Relaxed structures: CsRb

Films of CsRb with (110) faces were cut to different thicknesses. Each has the bulk's composition, and bare surfaces. The in-plane lattice was held at the bulk's, and all atoms relaxed.

CsRb (Pm-3m), relaxed in PBE (VASP):
{"group": "Pm-3m", "cell": {"a": 5.898}, "sites": [["Cs", "1b", 0.5, 0.5, 0.5], ["Rb", "1a", 0, 0, 0]]}

The (110) surface of CsRb (Pm-3m), 8.1 Å film, relaxed in PBE (VASP):
4
Lattice="5.8969 0 0 0 8.3411 0 0 0 17.0695" pbc="T T F"
Cs 2.948 0 6.047
Rb 0 4.171 6.883
Rb 0 0 10.187
Cs 2.948 4.171 11.023

The (110) surface of CsRb (Pm-3m), 12.2 Å film, relaxed in PBE (VASP):
6
Lattice="5.8969 0 0 0 8.3411 0 0 0 21.1391" pbc="T T F"
Cs 2.948 0 6.361
Rb 0 4.171 6.509
Rb 0 0 10.57
Cs 2.948 4.171 10.57
Rb 0 4.171 14.63
Cs 2.948 0 14.778

The (110) surface of CsRb (Pm-3m), 16.3 Å film, relaxed in PBE (VASP):
8
Lattice="5.8969 0 0 0 8.3411 0 0 0 25.2086" pbc="T T F"
Cs 2.948 0 6.299
Rb 0 4.171 6.509
Rb 0 0 10.426
Cs 2.948 4.171 10.622
Cs 2.948 0 14.586
Rb 0 4.171 14.783
Rb 0 0 18.7
Cs 2.948 4.171 18.91

The (110) surface of CsRb (Pm-3m), 20.3 Å film, relaxed in PBE (VASP):
10
Lattice="5.8969 0 0 0 8.3411 0 0 0 29.2781" pbc="T T F"
Cs 2.948 0 6.221
Rb 0 4.171 6.393
Rb 0 0 10.407
Cs 2.948 4.171 10.505
Cs 2.948 0 14.639
Rb 0 4.171 14.639
Cs 2.948 4.171 18.773
Rb 0 0 18.871
Rb 0 4.171 22.885
Cs 2.948 0 23.057
